Li6OTe2 (P-3m1)

This crystal was derived from Cs6OTe2 (P-3m1) by replacing Cs by Li.

r2SCAN: meta-GGA DFT (our DFT code), gave the structure
HSE06: hybrid DFT (our DFT code), at the r2SCAN geometry
PBEsol: plane-wave DFT (VASP), relaxed for itself

Computing times, on virtual CPUs of a shared AMD EPYC server
Method | k-points | One run
r2SCAN (our DFT code) | 5×5×5 | 22 s on 1 CPU
PBEsol (VASP) | 5×5×5 | not given
r2SCAN+D3(BJ)-ATM (our DFT code) | 5×5×5 | 12 s on 1 CPU
DD-RSH-CAM (our DFT code) | 3×3×3 | 33 s on 1 CPU
HSE06 (our DFT code) | 3×3×3 | 25 s on 1 CPU
One run is the wall time to compute the 9-atom cell from scratch, at fixed geometry with those k-points, plus any analysis of its bands, orbitals and charges, which differs between methods. One run of DD-RSH-CAM (our DFT code) leaves out the run for its permittivity. Semilocal runs correct the energies, forces and stresses of HSE06 (our DFT code) for a coarse k-mesh, and a single run's time leaves them out.

Spin-orbit coupling is left out of the properties listed below, though the crystal holds Te. The HSE06 k-mesh is coarse, which can put its gap about 0.05 eV off.

The crystal is trigonal (P-3m1). Its primitive cell in JSON:
{"lattice_angstrom": [[6.049, 0.0, 0.0], [-3.0245, 5.2385, 0.0], [0.0, 0.0, 4.6924]], "species": ["O", "Te", "Te", "Li", "Li", "Li", "Li", "Li", "Li"], "fractional": [[0.0, 0.0, 0.0], [0.3333, 0.6667, 0.7206], [0.6667, 0.3333, 0.2794], [0.1588, 0.8412, 0.204], [0.8412, 0.1588, 0.796], [0.1588, 0.3176, 0.204], [0.8412, 0.6824, 0.796], [0.6824, 0.8412, 0.204], [0.3176, 0.1588, 0.796]]}

Li has 1 O at 1.92 and 4 Te at 2.91 to 3.05 Å.

Property | r2SCAN | HSE06 | PBEsol
Band gap (eV) | 2.13 | 2.38 | 1.53
Formation energy (eV/atom) | −1.384 | n/a | −1.277
Volume per atom (Å³) | 16.52 | n/a | 16.05
Mean static permittivity | 17.3 | n/a | 16.1
Bulk modulus (GPa) | n/a | n/a | 36
Harmonic-mean electron mass (m_e) | 0.649 | 0.642 | 0.610

In r2SCAN the gap is direct; the valence edge is mainly Te p; the conduction edge is mainly Li p and Li s.

At 0 K, r2SCAN finds no imaginary vibration at the zone centre.